Relaxed structures: Y3In2N5

In Y3In2N5, a fraction x of the In atoms was replaced by Al. Every composition used one cell of 10 atoms with 2 of these sites, and the atoms and the lattice relaxed.

Y3AlInN5 (Imm2), unstable to distortion according to a learned potential, relaxed in PBEsol:
{"group": "Imm2", "cell": {"a": 3.305, "b": 4.75, "c": 16.537}, "sites": [["Al", "2a", 0, 0, 0.4003], ["In", "2a", 0, 0, 0.5994], ["N", "2b", 0, 0.5, 0.1986], ["N", "2b", 0, 0.5, 0.4003], ["N", "2b", 0, 0.5, 0.6014], ["N", "2b", 0, 0.5, 0.8096], ["N", "2b", 0, 0.5, 0.9835], ["Y", "2a", 0, 0, 0.2029], ["Y", "2a", 0, 0, 0.8049], ["Y", "2a", 0, 0, 0.999]]}

Y3Al2N5 (Immm), unstable to distortion according to a learned potential, relaxed in r2SCAN:
{"group": "Immm", "cell": {"a": 3.232, "b": 4.738, "c": 16.255}, "sites": [["Al", "4i", 0, 0, 0.4013], ["N", "2d", 0, 0.5, 0], ["N", "4j", 0, 0.5, 0.1841], ["N", "4j", 0, 0.5, 0.398], ["Y", "2a", 0, 0, 0], ["Y", "4i", 0, 0, 0.199]]}

Y3Al2N5 (Immm), unstable to distortion according to a learned potential, relaxed in PBEsol:
{"group": "Immm", "cell": {"a": 3.223, "b": 4.711, "c": 16.164}, "sites": [["Al", "4i", 0, 0, 0.4013], ["N", "2d", 0, 0.5, 0], ["N", "4j", 0, 0.5, 0.1851], ["N", "4j", 0, 0.5, 0.3981], ["Y", "2a", 0, 0, 0], ["Y", "4i", 0, 0, 0.1995]]}
